Relaxed structures: Ba2PtCuSb2

One point defect at a time was put into Ba2PtCuSb2: Cu vacancy; Sb vacancy (next to 3 Cu); C interstitial. The perfect cell has 24 atoms. Its lattice was held, and the atoms relaxed.

A neutral Cu vacancy in Ba2PtCuSb2 (P-6m2), 24-atom cell, relaxed in r2SCAN:
{"group": "P-6m2", "cell": {"a": 9.139, "c": 9.839}, "sites": [["Ba", "2i", "2/3", "1/3", 0.243], ["Ba", "6n", 0.1654, 0.3307, 0.2491], ["Cu", "3k", 0.5008, 0.0017, 0.5], ["Pt", "1c", "1/3", "2/3", 0], ["Pt", "3j", 0.3332, 0.1666, 0], ["Sb", "1a", 0, 0, 0], ["Sb", "1d", "1/3", "2/3", 0.5], ["Sb", "3j", 0.0015, 0.5007, 0], ["Sb", "3k", 0.3446, 0.1723, 0.5]]}

A neutral Cu vacancy in Ba2PtCuSb2 (P-6m2), 24-atom cell, relaxed in PBEsol:
{"group": "P-6m2", "cell": {"a": 9.053, "c": 9.65}, "sites": [["Ba", "2i", "2/3", "1/3", 0.2437], ["Ba", "6n", 0.1655, 0.3309, 0.2494], ["Cu", "3k", 0.5005, 0.0011, 0.5], ["Pt", "1c", "1/3", "2/3", 0], ["Pt", "3j", 0.3331, 0.1666, 0], ["Sb", "1a", 0, 0, 0], ["Sb", "1d", "1/3", "2/3", 0.5], ["Sb", "3j", 0.0012, 0.5006, 0], ["Sb", "3k", 0.3431, 0.1715, 0.5]]}

A neutral Sb vacancy (next to 3 Cu) in Ba2PtCuSb2 (P-6m2), 24-atom cell, relaxed in r2SCAN:
{"group": "P-6m2", "cell": {"a": 9.139, "c": 9.839}, "sites": [["Ba", "2g", 0, 0, 0.2341], ["Ba", "6n", 0.0023, 0.5012, 0.2389], ["Cu", "1d", "1/3", "2/3", 0.5], ["Cu", "3k", 0.2818, 0.1409, 0.5], ["Pt", "1e", "2/3", "1/3", 0], ["Pt", "3j", 0.1666, 0.3332, 0], ["Sb", "1c", "1/3", "2/3", 0], ["Sb", "3j", 0.3349, 0.1675, 0], ["Sb", "3k", 0.1719, 0.3439, 0.5]]}

A neutral Sb vacancy (next to 3 Cu) in Ba2PtCuSb2 (P-6m2), 24-atom cell, relaxed in PBEsol:
{"group": "P-6m2", "cell": {"a": 9.053, "c": 9.65}, "sites": [["Ba", "2h", "1/3", "2/3", 0.2368], ["Ba", "6n", 0.3348, 0.1674, 0.2406], ["Cu", "1f", "2/3", "1/3", 0.5], ["Cu", "3k", 0.19, 0.38, 0.5], ["Pt", "1a", 0, 0, 0], ["Pt", "3j", 0.0002, 0.5001, 0], ["Sb", "1e", "2/3", "1/3", 0], ["Sb", "3j", 0.1661, 0.3322, 0], ["Sb", "3k", 0.5052, 0.0105, 0.5]]}

A neutral C interstitial in Ba2PtCuSb2 (P-6m2), 24-atom cell, relaxed in r2SCAN:
25
Lattice="9.1392 0 0 -4.5696 7.9148 0 0 0 9.8388" pbc="T T T"
Sb 2.219 1.238 0.018
Sb 4.61 5.38 0.018
Pt -0.201 2.349 0.149
Pt -2.141 6.516 0.088
Pt 2.438 6.92 0.149
Pt 4.314 2.789 0.175
C 7.822 0.764 0.706
Ba 4.721 0.029 2.351
Ba 6.908 3.816 2.351
Ba 2.291 3.957 2.48
Ba -4.361 7.798 2.694
Sb 4.632 2.606 4.934
Cu 0.092 5.227 4.922
Sb -2.179 6.538 4.862
Cu 2.359 1.297 4.955
Cu 6.9 1.296 5.008
Sb 0.054 2.613 4.971
Cu 4.629 5.228 4.955
Sb 2.337 6.567 4.971
Ba -2.189 4.169 7.317
Ba -0.132 7.731 7.317
Ba 9.106 0.023 7.415
Ba 2.372 3.91 7.436
Sb 6.398 1.586 9.17
Sb 0.16 5.188 9.818

A neutral C interstitial in Ba2PtCuSb2 (P-6m2), 24-atom cell, relaxed in PBEsol:
25
Lattice="9.0532 0 0 -4.5266 7.8403 0 0 0 9.6499" pbc="T T T"
Sb 2.197 1.226 0.026
Sb 4.566 5.33 0.026
Pt -0.2 2.341 0.149
Pt -2.109 6.448 0.106
Pt 2.402 6.848 0.149
Pt 4.288 2.755 0.163
C 7.742 0.761 0.677
Ba 4.687 0.045 2.296
Ba 6.834 3.764 2.296
Ba 2.27 3.92 2.447
Ba -4.336 7.734 2.653
Sb -2.155 6.474 4.732
Sb 4.587 2.582 4.85
Cu 0.093 5.177 4.832
Cu 2.333 1.283 4.866
Sb 0.048 2.588 4.887
Cu 4.585 5.184 4.866
Sb 2.312 6.51 4.887
Cu 6.83 1.287 4.967
Ba -2.165 4.163 7.174
Ba -0.158 7.639 7.174
Ba 9.03 0.017 7.27
Ba 2.363 3.866 7.295
Sb 6.347 1.566 8.905
Sb 0.176 5.129 9.629
